Relaxed structures: CuAgSbO3

Hydrostatic pressure was applied to CuAgSbO3. The atoms and the lattice relaxed at each pressure.

CuAgSbO3 (Pc), relaxed in HSE06:
{"group": "Pc", "cell": {"a": 6.087, "b": 6.011, "c": 10.301, "beta": 119.54}, "sites": [["Ag", "2a", 0.0186, 0.101, 0.2384], ["Ag", "2a", 0.9937, 0.3428, 0.4983], ["Cu", "2a", 0.0246, 0.4154, 0.7767], ["Cu", "2a", 0.4659, 0.2831, 0.4612], ["O", "2a", 0.2824, 0.0889, 0.6618], ["O", "2a", 0.3704, 0.4495, 0.8497], ["O", "2a", 0.4956, 0.0355, 0.9798], ["O", "2a", 0.6835, 0.379, 0.7087], ["O", "2a", 0.7174, 0.0806, 0.3066], ["O", "2a", 0.9043, 0.2977, 0.0169], ["Sb", "2a", 0.4095, 0.1978, 0.1203], ["Sb", "2a", 0.5948, 0.2181, 0.8425]]}

CuAgSbO3 (Pc), relaxed in r2SCAN+D3(BJ):
{"group": "Pc", "cell": {"a": 6.028, "b": 5.954, "c": 10.147, "beta": 119.66}, "sites": [["Ag", "2a", 0.0005, 0.3447, 0.4958], ["Ag", "2a", 0.0213, 0.0971, 0.2467], ["Cu", "2a", 0.026, 0.418, 0.7725], ["Cu", "2a", 0.464, 0.2785, 0.4616], ["O", "2a", 0.2758, 0.0854, 0.6605], ["O", "2a", 0.3734, 0.4565, 0.8459], ["O", "2a", 0.4962, 0.0399, 0.9835], ["O", "2a", 0.6844, 0.372, 0.7028], ["O", "2a", 0.7138, 0.0904, 0.3099], ["O", "2a", 0.9132, 0.2941, 0.0195], ["Sb", "2a", 0.3961, 0.212, 0.1193], ["Sb", "2a", 0.5961, 0.2136, 0.8427]]}

CuAgSbO3 (Pc), at 2.5 GPa, relaxed in HSE06:
{"group": "Pc", "cell": {"a": 5.988, "b": 5.939, "c": 10.403, "beta": 120.44}, "sites": [["Ag", "2a", 0.0262, 0.0989, 0.2521], ["Ag", "2a", 0.9826, 0.3551, 0.4912], ["Cu", "2a", 0.0449, 0.4188, 0.7754], ["Cu", "2a", 0.518, 0.3733, 0.511], ["O", "2a", 0.2686, 0.094, 0.6523], ["O", "2a", 0.3852, 0.4749, 0.8281], ["O", "2a", 0.449, 0.0391, 0.9594], ["O", "2a", 0.6998, 0.1003, 0.3027], ["O", "2a", 0.7106, 0.3488, 0.7193], ["O", "2a", 0.9093, 0.2726, 0.0201], ["Sb", "2a", 0.3783, 0.2003, 0.1067], ["Sb", "2a", 0.5882, 0.2001, 0.8423]]}

CuAgSbO3 (Pc), at 2.5 GPa, relaxed in PBEsol:
{"group": "Pc", "cell": {"a": 5.982, "b": 5.658, "c": 10.319, "beta": 119.7}, "sites": [["Ag", "2a", 0.0105, 0.3331, 0.4942], ["Ag", "2a", 0.0128, 0.0672, 0.2472], ["Cu", "2a", 0.0327, 0.4349, 0.7672], ["Cu", "2a", 0.4758, 0.3051, 0.4902], ["O", "2a", 0.2718, 0.0719, 0.6642], ["O", "2a", 0.3741, 0.4947, 0.8213], ["O", "2a", 0.4787, 0.0478, 0.9791], ["O", "2a", 0.6937, 0.372, 0.7072], ["O", "2a", 0.711, 0.1107, 0.3073], ["O", "2a", 0.9188, 0.2923, 0.0215], ["Sb", "2a", 0.3852, 0.248, 0.1158], ["Sb", "2a", 0.5956, 0.2065, 0.8455]]}

CuAgSbO3 (Pc), at 2.5 GPa, relaxed in r2SCAN:
{"group": "Pc", "cell": {"a": 5.991, "b": 5.748, "c": 10.39, "beta": 119.51}, "sites": [["Ag", "2a", 0.0215, 0.0891, 0.252], ["Ag", "2a", 0.9887, 0.3467, 0.4936], ["Cu", "2a", 0.0434, 0.4246, 0.7736], ["Cu", "2a", 0.512, 0.3513, 0.5071], ["O", "2a", 0.2702, 0.0874, 0.6571], ["O", "2a", 0.3825, 0.484, 0.8266], ["O", "2a", 0.4575, 0.0315, 0.9654], ["O", "2a", 0.6971, 0.1135, 0.3011], ["O", "2a", 0.7108, 0.3511, 0.7165], ["O", "2a", 0.9091, 0.2718, 0.0188], ["Sb", "2a", 0.3779, 0.2188, 0.1059], ["Sb", "2a", 0.5898, 0.1983, 0.8431]]}

CuAgSbO3 (Pc), at 2.5 GPa, relaxed in r2SCAN+D3(BJ):
{"group": "Pc", "cell": {"a": 5.992, "b": 5.669, "c": 10.333, "beta": 119.57}, "sites": [["Ag", "2a", 0.0185, 0.0776, 0.2513], ["Ag", "2a", 0.9906, 0.3436, 0.4938], ["Cu", "2a", 0.0433, 0.429, 0.7726], ["Cu", "2a", 0.5092, 0.3426, 0.5053], ["O", "2a", 0.272, 0.0847, 0.6577], ["O", "2a", 0.3817, 0.4891, 0.824], ["O", "2a", 0.4593, 0.034, 0.9669], ["O", "2a", 0.6975, 0.1158, 0.3012], ["O", "2a", 0.711, 0.3556, 0.7167], ["O", "2a", 0.909, 0.273, 0.0207], ["Sb", "2a", 0.3779, 0.2272, 0.1069], ["Sb", "2a", 0.5907, 0.1996, 0.8436]]}

CuAgSbO3 (Pc), at 5 GPa, relaxed in HSE06:
{"group": "Pc", "cell": {"a": 5.999, "b": 5.716, "c": 10.321, "beta": 120.03}, "sites": [["Ag", "2a", 0.0138, 0.0729, 0.2454], ["Ag", "2a", 0.9916, 0.3422, 0.4946], ["Cu", "2a", 0.0403, 0.429, 0.7729], ["Cu", "2a", 0.5009, 0.3211, 0.4992], ["O", "2a", 0.2757, 0.0823, 0.6582], ["O", "2a", 0.3797, 0.4855, 0.8246], ["O", "2a", 0.4631, 0.0444, 0.9684], ["O", "2a", 0.704, 0.1052, 0.3041], ["O", "2a", 0.7042, 0.3656, 0.7163], ["O", "2a", 0.9091, 0.2805, 0.021], ["Sb", "2a", 0.3869, 0.2248, 0.1125], ["Sb", "2a", 0.5914, 0.207, 0.8436]]}

CuAgSbO3 (Pc), at 5 GPa, relaxed in PBEsol:
{"group": "Pc", "cell": {"a": 5.979, "b": 5.593, "c": 10.257, "beta": 120.0}, "sites": [["Ag", "2a", 0.0113, 0.3314, 0.4934], ["Ag", "2a", 0.0116, 0.0575, 0.2477], ["Cu", "2a", 0.0331, 0.4403, 0.7658], ["Cu", "2a", 0.4779, 0.3061, 0.4915], ["O", "2a", 0.272, 0.0703, 0.664], ["O", "2a", 0.3746, 0.4999, 0.8182], ["O", "2a", 0.4776, 0.0486, 0.9786], ["O", "2a", 0.6953, 0.3757, 0.7088], ["O", "2a", 0.7108, 0.112, 0.3064], ["O", "2a", 0.9176, 0.2935, 0.0252], ["Sb", "2a", 0.383, 0.2542, 0.1149], ["Sb", "2a", 0.5959, 0.2064, 0.8462]]}

CuAgSbO3 (Pc), at 5 GPa, relaxed in r2SCAN:
{"group": "Pc", "cell": {"a": 5.991, "b": 5.641, "c": 10.318, "beta": 119.57}, "sites": [["Ag", "2a", 0.0163, 0.074, 0.2501], ["Ag", "2a", 0.9938, 0.3418, 0.494], ["Cu", "2a", 0.0422, 0.4304, 0.7719], ["Cu", "2a", 0.5053, 0.336, 0.5033], ["O", "2a", 0.2728, 0.0822, 0.6586], ["O", "2a", 0.3805, 0.4904, 0.8228], ["O", "2a", 0.4618, 0.0356, 0.9686], ["O", "2a", 0.6986, 0.1166, 0.3019], ["O", "2a", 0.7098, 0.3581, 0.7164], ["O", "2a", 0.9089, 0.2752, 0.0212], ["Sb", "2a", 0.3795, 0.2314, 0.108], ["Sb", "2a", 0.5913, 0.2004, 0.8439]]}

CuAgSbO3 (Pc), at 5 GPa, relaxed in r2SCAN+D3(BJ):
{"group": "Pc", "cell": {"a": 5.99, "b": 5.59, "c": 10.259, "beta": 119.75}, "sites": [["Ag", "2a", 0.0164, 0.0658, 0.2514], ["Ag", "2a", 0.9925, 0.3405, 0.4937], ["Cu", "2a", 0.0432, 0.435, 0.7713], ["Cu", "2a", 0.5068, 0.3352, 0.5039], ["O", "2a", 0.2734, 0.0817, 0.658], ["O", "2a", 0.3811, 0.4952, 0.8205], ["O", "2a", 0.4601, 0.0369, 0.9678], ["O", "2a", 0.6982, 0.1176, 0.3011], ["O", "2a", 0.7115, 0.3608, 0.7173], ["O", "2a", 0.9086, 0.2747, 0.0238], ["Sb", "2a", 0.3774, 0.2363, 0.1077], ["Sb", "2a", 0.5915, 0.2009, 0.8442]]}

CuAgSbO3 (Pc), at 10 GPa, relaxed in HSE06:
{"group": "Pc", "cell": {"a": 5.985, "b": 5.564, "c": 10.205, "beta": 120.4}, "sites": [["Ag", "2a", 0.0101, 0.0531, 0.2458], ["Ag", "2a", 0.9922, 0.3375, 0.4946], ["Cu", "2a", 0.0419, 0.4427, 0.771], ["Cu", "2a", 0.5041, 0.3132, 0.5006], ["O", "2a", 0.2768, 0.0791, 0.6577], ["O", "2a", 0.3814, 0.4986, 0.8192], ["O", "2a", 0.4602, 0.0501, 0.9677], ["O", "2a", 0.703, 0.1093, 0.3028], ["O", "2a", 0.7074, 0.3751, 0.7186], ["O", "2a", 0.9092, 0.2804, 0.0259], ["Sb", "2a", 0.3824, 0.2409, 0.1127], ["Sb", "2a", 0.5919, 0.208, 0.8441]]}

CuAgSbO3 (Pc), at 10 GPa, relaxed in PBEsol:
{"group": "Pc", "cell": {"a": 5.983, "b": 5.503, "c": 10.13, "beta": 120.84}, "sites": [["Ag", "2a", 0.0121, 0.0419, 0.2506], ["Ag", "2a", 0.0147, 0.331, 0.491], ["Cu", "2a", 0.0316, 0.45, 0.7613], ["Cu", "2a", 0.4786, 0.3053, 0.4917], ["O", "2a", 0.2712, 0.0674, 0.6632], ["O", "2a", 0.3751, 0.4941, 0.3133], ["O", "2a", 0.4791, 0.0496, 0.9794], ["O", "2a", 0.6969, 0.382, 0.7112], ["O", "2a", 0.7102, 0.1129, 0.3053], ["O", "2a", 0.916, 0.2971, 0.0335], ["Sb", "2a", 0.3782, 0.2621, 0.1126], ["Sb", "2a", 0.5971, 0.2065, 0.8476]]}

CuAgSbO3 (Pc), at 10 GPa, relaxed in r2SCAN:
{"group": "Pc", "cell": {"a": 5.996, "b": 5.515, "c": 10.178, "beta": 120.08}, "sites": [["Ag", "2a", 0.0163, 0.0547, 0.2526], ["Ag", "2a", 0.9902, 0.3381, 0.494], ["Cu", "2a", 0.0437, 0.4428, 0.7706], ["Cu", "2a", 0.5084, 0.331, 0.5038], ["O", "2a", 0.2743, 0.0804, 0.657], ["O", "2a", 0.3812, 0.4989, 0.3174], ["O", "2a", 0.4606, 0.0385, 0.9678], ["O", "2a", 0.6979, 0.1184, 0.2995], ["O", "2a", 0.7132, 0.3674, 0.719], ["O", "2a", 0.9079, 0.2751, 0.0276], ["Sb", "2a", 0.375, 0.2436, 0.1069], ["Sb", "2a", 0.592, 0.2017, 0.8445]]}

CuAgSbO3 (Pc), at 10 GPa, relaxed in r2SCAN+D3(BJ):
{"group": "Pc", "cell": {"a": 6.004, "b": 5.462, "c": 10.123, "beta": 120.32}, "sites": [["Ag", "2a", 0.0171, 0.046, 0.2537], ["Ag", "2a", 0.9837, 0.3361, 0.495], ["Cu", "2a", 0.0457, 0.4498, 0.7717], ["Cu", "2a", 0.5131, 0.3296, 0.5054], ["O", "2a", 0.2754, 0.0812, 0.6551], ["O", "2a", 0.3819, 0.4938, 0.3154], ["O", "2a", 0.4583, 0.0387, 0.9658], ["O", "2a", 0.6975, 0.1182, 0.2972], ["O", "2a", 0.716, 0.373, 0.7213], ["O", "2a", 0.9073, 0.2733, 0.0302], ["Sb", "2a", 0.3725, 0.2476, 0.1056], ["Sb", "2a", 0.5921, 0.2025, 0.8442]]}
